Relaxed structures: IrPtCo6Si4

Biaxial strain was applied to IrPtCo6Si4 in the (001) plane. Positive strain is tensile. Indices refer to the conventional cell of the ordered crystal (Pm). The atoms and the rest of the lattice relaxed, so that the only stress is the imposed one.

IrPtCo6Si4 (Pm), -1% biaxial strain in the (001) plane, spin-polarized, relaxed in PBEsol:
{"group": "Pm", "cell": {"a": 5.078, "b": 3.694, "c": 7.152, "beta": 90.31}, "sites": [["Co", "1a", 0.3637, 0, 0.6928], ["Co", "1a", 0.4993, 0, 0.0323], ["Co", "1a", 0.8698, 0, 0.3096], ["Co", "1a", 0.9961, 0, 0.9649], ["Co", "1b", 0.1987, 0.5, 0.1784], ["Co", "1b", 0.6943, 0.5, 0.8206], ["Ir", "1b", 0.5626, 0.5, 0.4544], ["Pt", "1b", 0.0641, 0.5, 0.547], ["Si", "1a", 0.3208, 0, 0.335], ["Si", "1a", 0.8051, 0, 0.66], ["Si", "1b", 0.2543, 0.5, 0.8712], ["Si", "1b", 0.7546, 0.5, 0.1337]]}

IrPtCo6Si4 (Pm), -0.5% biaxial strain in the (001) plane, spin-polarized, relaxed in PBEsol:
{"group": "Pm", "cell": {"a": 5.104, "b": 3.713, "c": 7.112, "beta": 90.31}, "sites": [["Co", "1a", 0.3639, 0, 0.6919], ["Co", "1a", 0.4998, 0, 0.033], ["Co", "1a", 0.8699, 0, 0.3105], ["Co", "1a", 0.9965, 0, 0.9643], ["Co", "1b", 0.1981, 0.5, 0.1788], ["Co", "1b", 0.6938, 0.5, 0.8203], ["Ir", "1b", 0.5623, 0.5, 0.4536], ["Pt", "1b", 0.0636, 0.5, 0.5478], ["Si", "1a", 0.3191, 0, 0.3362], ["Si", "1a", 0.8033, 0, 0.6589], ["Si", "1b", 0.2565, 0.5, 0.8711], ["Si", "1b", 0.7567, 0.5, 0.1338]]}

IrPtCo6Si4 (Pm), +0.5% biaxial strain in the (001) plane, spin-polarized, relaxed in PBEsol:
{"group": "Pm", "cell": {"a": 5.155, "b": 3.75, "c": 7.036, "beta": 90.31}, "sites": [["Co", "1a", 0.3643, 0, 0.6902], ["Co", "1a", 0.5006, 0, 0.0344], ["Co", "1a", 0.8704, 0, 0.3119], ["Co", "1a", 0.9973, 0, 0.9629], ["Co", "1b", 0.1967, 0.5, 0.1796], ["Co", "1b", 0.6926, 0.5, 0.8197], ["Ir", "1b", 0.5616, 0.5, 0.452], ["Pt", "1b", 0.0627, 0.5, 0.5494], ["Si", "1a", 0.3158, 0, 0.3381], ["Si", "1a", 0.7999, 0, 0.6571], ["Si", "1b", 0.2607, 0.5, 0.8708], ["Si", "1b", 0.7608, 0.5, 0.1339]]}

IrPtCo6Si4 (Pm), +1% biaxial strain in the (001) plane, spin-polarized, relaxed in PBEsol:
{"group": "Pm", "cell": {"a": 5.181, "b": 3.769, "c": 7.001, "beta": 90.31}, "sites": [["Co", "1a", 0.3645, 0, 0.6896], ["Co", "1a", 0.501, 0, 0.0351], ["Co", "1a", 0.8707, 0, 0.3124], ["Co", "1a", 0.9977, 0, 0.9623], ["Co", "1b", 0.196, 0.5, 0.18], ["Co", "1b", 0.692, 0.5, 0.8194], ["Ir", "1b", 0.5612, 0.5, 0.4512], ["Pt", "1b", 0.0621, 0.5, 0.5503], ["Si", "1a", 0.3143, 0, 0.3389], ["Si", "1a", 0.7984, 0, 0.6564], ["Si", "1b", 0.2627, 0.5, 0.8707], ["Si", "1b", 0.7628, 0.5, 0.1339]]}

IrPtCo6Si4 (Pm), +1% biaxial strain in the (001) plane, other dimensions held, spin-polarized, relaxed in PBEsol:
{"group": "Pm", "cell": {"a": 5.181, "b": 3.769, "c": 7.073, "beta": 90.31}, "sites": [["Co", "1a", 0.3646, 0, 0.6903], ["Co", "1a", 0.5007, 0, 0.0344], ["Co", "1a", 0.8709, 0, 0.3119], ["Co", "1a", 0.9973, 0, 0.9627], ["Co", "1b", 0.1965, 0.5, 0.1797], ["Co", "1b", 0.6922, 0.5, 0.8196], ["Ir", "1b", 0.5611, 0.5, 0.4514], ["Pt", "1b", 0.0622, 0.5, 0.5501], ["Si", "1a", 0.3156, 0, 0.3383], ["Si", "1a", 0.7993, 0, 0.6567], ["Si", "1b", 0.2614, 0.5, 0.871], ["Si", "1b", 0.7616, 0.5, 0.1339]]}
